Monoclinic WBiAs from first principles

WBiAs was derived from WPAs (Cm; itself made from WP2 by substitution) by replacing P by Bi.

Method
VASP relaxed the cell in r2SCAN, with PBE PAW potentials (As, W_sv, Bi_d), a 450 eV cutoff, Gaussian smearing of 0.1 eV.

Computing times, on virtual CPUs of a shared server
Method | k-points | One run
r2SCAN (VASP) | 13×13×6 | not given
r2SCAN (GPAW) | 13×13×6 | 10 min on 8 CPUs
r2SCAN+rVV10 (VASP) | 13×13×6 | not given
One run is the wall time to compute the 6-atom cell from scratch, at fixed geometry with those k-points, plus any analysis of its bands, orbitals and charges, which differs between methods.

A machine-learned potential finds that this structure, once disturbed, distorts and gains at least 23 meV per atom. The density of states is a broadened average over interpolated bands, and can be 20% or more from the value at the Fermi level itself.

Structure
{"space_group": "Cm (No. 8)", "abc_angstrom": [10.695, 3.424, 8.185], "angles": [90, 121.57, 90], "sites": [["Bi", "2a", 0.1394, 0, 0.0469], ["Bi", "2a", 0.4004, 0, 0.6011], ["As", "2a", 0.825, 0, 0.9474], ["As", "2a", 0.5922, 0, 0.404], ["W", "2a", 0.8885, 0, 0.3063], ["W", "2a", 0.1545, 0, 0.6943]]}

Properties
Property | r2SCAN
Formation energy (eV/atom) | 0.368
Volume per atom (Å³) | 21.28
Density of states at E_F (states/eV per atom) | 0.53

It has no band gap in r2SCAN, and the states at the Fermi level are mainly W d. The machine-learned potential SevenNet-l3i5 has no result, as it relaxes the crystal to another structure.

Stability
In r2SCAN it is unstable against its elements.